Relaxed structures: Mo3TlTe3

A uniaxial stress strained Mo3TlTe3 along [11-20]. Positive strain is tensile. The atoms and the rest of the lattice relaxed, so that the only stress is the imposed one.

Mo3TlTe3 (P63/m), -1.5% uniaxial strain along [11-20], relaxed in PBEsol (GPAW):
{"group": "P2_1/m", "cell": {"a": 9.251, "b": 4.566, "c": 9.396, "beta": 119.44}, "sites": [["Mo", "2e", 0.0281, 0.75, 0.174], ["Mo", "2e", 0.1478, 0.75, 0.9706], ["Mo", "2e", 0.176, 0.25, 0.1444], ["Te", "2e", 0.0608, 0.25, 0.3686], ["Te", "2e", 0.312, 0.25, 0.9368], ["Te", "2e", 0.3722, 0.75, 0.3063], ["Tl", "2e", 0.331, 0.75, 0.6636]]}

Mo3TlTe3 (P63/m), -0.75% uniaxial strain along [11-20], relaxed in PBEsol (GPAW):
{"group": "P2_1/m", "cell": {"a": 9.322, "b": 4.563, "c": 9.397, "beta": 119.73}, "sites": [["Mo", "2e", 0.0284, 0.75, 0.1743], ["Mo", "2e", 0.1469, 0.75, 0.971], ["Mo", "2e", 0.1753, 0.25, 0.1451], ["Te", "2e", 0.0611, 0.25, 0.3693], ["Te", "2e", 0.3104, 0.25, 0.9378], ["Te", "2e", 0.3712, 0.75, 0.3075], ["Tl", "2e", 0.3321, 0.75, 0.6651]]}

Mo3TlTe3 (P63/m), +0.75% uniaxial strain along [11-20], relaxed in PBEsol (GPAW):
{"group": "P2_1/m", "cell": {"a": 9.389, "b": 4.557, "c": 9.39, "beta": 119.48}, "sites": [["Mo", "2e", 0.0276, 0.25, 0.174], ["Mo", "2e", 0.1458, 0.25, 0.9708], ["Mo", "2e", 0.1735, 0.75, 0.1448], ["Te", "2e", 0.0595, 0.75, 0.3692], ["Te", "2e", 0.309, 0.75, 0.9379], ["Te", "2e", 0.3679, 0.25, 0.3068], ["Tl", "2e", 0.3335, 0.25, 0.6655]]}

Mo3TlTe3 (P63/m), +1.5% uniaxial strain along [11-20], relaxed in PBEsol (GPAW):
{"group": "P2_1/m", "cell": {"a": 9.384, "b": 4.555, "c": 9.389, "beta": 118.96}, "sites": [["Mo", "2e", 0.0264, 0.25, 0.1734], ["Mo", "2e", 0.1458, 0.25, 0.9703], ["Mo", "2e", 0.1724, 0.75, 0.1437], ["Te", "2e", 0.0577, 0.75, 0.3681], ["Te", "2e", 0.3093, 0.75, 0.9371], ["Te", "2e", 0.3656, 0.25, 0.3047], ["Tl", "2e", 0.3335, 0.25, 0.6642]]}

Mo3TlTe3 (P63/m), +1.5% uniaxial strain along [11-20], other dimensions held, relaxed in PBEsol (GPAW):
{"group": "P2_1/m", "cell": {"a": 9.428, "b": 4.56, "c": 9.428, "beta": 119.26}, "sites": [["Mo", "2e", 0.0266, 0.25, 0.1729], ["Mo", "2e", 0.1454, 0.25, 0.971], ["Mo", "2e", 0.1722, 0.75, 0.144], ["Te", "2e", 0.0577, 0.75, 0.3671], ["Te", "2e", 0.3084, 0.75, 0.9385], ["Te", "2e", 0.3652, 0.25, 0.3053], ["Tl", "2e", 0.3336, 0.25, 0.665]]}
